Crystal record: Pd3Ni3Ge2Si2 (Cm)

This crystal was built from Co3Ni3Ge2Si2 (Cm; itself made from Co3Ge2 by substitution) by replacing Co by Pd.

The geometry is from r2SCAN (500 eV cutoff) under symmetry constraints. Single-point runs followed with the hybrid HSE06. Values from PBEsol and the machine-learned potential PET-OMat-S follow a separate relaxation.

Computing times, on virtual CPUs of a shared AMD EPYC server
Method | k-points | One run
r2SCAN | 9×9×9 | 4.1 min on 2 CPUs
PBEsol | 9×9×9 | 2.6 min on 2 CPUs
r2SCAN (second run) | 9×9×9 | 2.4 min on 2 CPUs
HSE06 | 9×9×9 | 2.5 min on 16 CPUs
PET-OMat-S | n/a | under 1 s on 1 CPU
One run is the wall time to compute the 10-atom cell from scratch, at fixed geometry with those k-points, plus any analysis of its bands, orbitals and charges, which differs between methods.

An atom moved by 0.9 Å as the cell relaxed, so its bonds may not be those that it was built with. A machine-learned potential finds that this structure, once disturbed, distorts and gains at least 6 meV per atom. The properties listed below are for a state with no moment on Ni. HSE06 tends to make a metal's bands too wide and its moments too large, so a GGA is often nearer to measurement. The density of states is a broadened average over interpolated bands, and can be 20% or more from the value at the Fermi level itself.

The crystal is monoclinic (Cm). Its primitive cell in extended XYZ format, in Å:
10
Lattice="0 3.83 0 2.5077 -1.915 5.9073 6.3717 -1.915 0.3426" pbc="T T T"
Si 0.158 0 0.252
Si 7.176 -1.915 3.689
Pd 7.51 -1.915 6.158
Pd 2.582 1.915 3.767
Pd 2.508 0 1.704
Ni 4.93 -1.915 4.78
Ni 6.431 0 4.531
Ni 6.859 0 2.081
Ge 4.539 0 3.117
Ge 2.348 1.915 0.243

At 0 K, PET-OMat-S finds it unstable, with imaginary vibration in a supercell of 80 atoms (down to 29i cm⁻¹).

Method | Formation energy (eV/atom) | Volume per atom (Å³) | Bulk modulus (GPa) | Density of states at E_F (states/eV per atom)
r2SCAN | −0.325 | 14.09 | n/a | 0.40
HSE06 | n/a | n/a | n/a | 0.28
PBEsol | −0.411 | 13.85 | n/a | 0.42
PET-OMat-S | −0.353 | 14.43 | 132 | n/a

It has no band gap in r2SCAN. It has none in HSE06 either.